Relaxed structures: IrPtAl3

Films of IrPtAl3 with (11-20) faces were cut to different thicknesses. Each has the bulk's composition, and bare surfaces. The in-plane lattice was held at the bulk's, and all atoms relaxed.

IrPtAl3 (P3m1), relaxed in PBE (VASP):
{"group": "P3m1", "cell": {"a": 4.204, "c": 5.243}, "sites": [["Al", "1a", 0, 0, 0.9774], ["Al", "1b", "1/3", "2/3", 0.6492], ["Al", "1c", "2/3", "1/3", 0.3614], ["Ir", "1c", "2/3", "1/3", 0.8414], ["Pt", "1b", "1/3", "2/3", 0.1705]]}

The (11-20) surface of IrPtAl3 (P3m1), 4.2 Å film, relaxed in PBE (VASP):
10
Lattice="5.2429 0 0 0 7.2823 0 0 0 15.1025" pbc="T T F"
Pt 4.344 1.226 6.509
Al 0.018 3.669 6.531
Al 3.407 6.114 6.547
Ir 0.867 6.076 6.582
Al 1.85 1.121 6.668
Al 1.85 4.762 8.434
Ir 0.867 2.435 8.52
Al 0.018 0.028 8.571
Al 3.407 2.473 8.556
Pt 4.344 4.867 8.593

The (11-20) surface of IrPtAl3 (P3m1), 6.3 Å film, relaxed in PBE (VASP):
15
Lattice="5.2429 0 0 0 7.2823 0 0 0 17.2049" pbc="T T F"
Al 0.078 3.654 6.488
Al 3.352 6.108 6.518
Al 1.867 1.13 6.6
Pt 4.395 1.232 6.598
Ir 0.807 6.067 6.569
Ir 0.912 2.454 8.602
Al 3.387 2.455 8.602
Pt 4.274 4.823 8.602
Al 1.784 4.89 8.602
Al 0.104 7.257 8.602
Al 1.867 1.13 10.605
Pt 4.395 1.232 10.607
Ir 0.807 6.067 10.636
Al 0.078 3.654 10.717
Al 3.352 6.108 10.687

The (11-20) surface of IrPtAl3 (P3m1), 8.4 Å film, relaxed in PBE (VASP):
20
Lattice="5.2429 0 0 0 7.2823 0 0 0 19.3074" pbc="T T F"
Al 0.032 3.666 6.49
Al 3.362 6.106 6.516
Al 1.87 1.108 6.589
Pt 4.392 1.23 6.582
Ir 0.807 6.052 6.564
Ir 0.865 2.45 8.581
Al 3.358 2.451 8.587
Al 1.817 4.884 8.584
Al 0.146 7.265 8.612
Pt 4.323 4.842 8.669
Pt 4.323 1.2 10.638
Al 1.817 1.243 10.723
Al 0.146 3.624 10.696
Ir 0.865 6.091 10.726
Al 3.358 6.092 10.721
Ir 0.807 2.41 12.744
Al 1.87 4.749 12.718
Pt 4.392 4.871 12.726
Al 0.032 0.024 12.818
Al 3.362 2.465 12.792
